Computed properties of ZnMoO4 (C2/c)

The starting structure is a calculated one from the Alexandria database (agm002174064).

Method
Our DFT code relaxed the cell in r2SCAN+rVV10, with our DFT code's soft PAW datasets, plane waves to 500 eV, Gaussian smearing of 0.02 eV. That geometry also served for the hybrid HSE06 (our DFT code) and the hybrid HISS (our DFT code). A copy was also relaxed with rVV10 (our DFT code).

Computing times, on virtual CPUs of a shared AMD EPYC server
Method | k-points | One run
r2SCAN+rVV10 (our DFT code) | 6×6×7 | 63 s on 1 CPU
r2SCAN+rVV10 (VASP) | 6×6×7 | not given
rVV10 (our DFT code) | 6×6×7 | 46 s on 1 CPU
r2SCAN (our DFT code) | 6×6×7 | 41 s on 1 CPU
HISS (our DFT code) | 3×3×4 | 61 s on 1 CPU
HSE06 (our DFT code) | 3×3×4 | 55 s on 1 CPU
One run is the wall time to compute the 12-atom cell from scratch, at fixed geometry with those k-points, plus any analysis of its bands, orbitals and charges, which differs between methods.

HISS is a doubly range-separated hybrid on PBE, with exact exchange only at middle range.

Structure
data_ZnMoO4
_symmetry_space_group_name_H-M 'C2/c'
_symmetry_Int_Tables_number 15
_cell_length_a 6.372
_cell_length_b 12.317
_cell_length_c 4.742
_cell_angle_alpha 90
_cell_angle_beta 131.13
_cell_angle_gamma 90
loop_
_atom_site_label
_atom_site_fract_x
_atom_site_fract_y
_atom_site_fract_z
O1 0.2691 0.0442 0.2563
O2 0.2248 0.3205 0.2548
Zn1 0 0.1084 0.75
Mo1 0 0.4041 0.25

Zn has 4 O at 1.97 to 1.98 Å; Mo has 6 O at 1.75 to 2.28 Å.

Properties
Property | Method and value
Band gap (eV) | r2SCAN+rVV10 gives 2.96, HSE06 gives 4.08, rVV10 gives 2.54, HISS gives 4.72
Formation energy (eV/atom) | r2SCAN+rVV10 gives −1.979, rVV10 gives −1.937
Volume per atom (Å³) | r2SCAN+rVV10 gives 11.68, rVV10 gives 12.32
Bulk modulus (GPa) | rVV10 gives 60
Harmonic-mean electron mass (m_e) | r2SCAN+rVV10 gives 3.970, rVV10 gives 3.540
Harmonic-mean hole mass (m_e) | r2SCAN+rVV10 gives 1.43, rVV10 gives 1.42
Shear modulus (GPa) | rVV10 gives 34

In r2SCAN+rVV10 the gap is indirect; the valence edge is mainly O p; the conduction edge is mainly Mo d and O p.

Stability
At 0 K, rVV10 finds no imaginary vibration at the zone centre.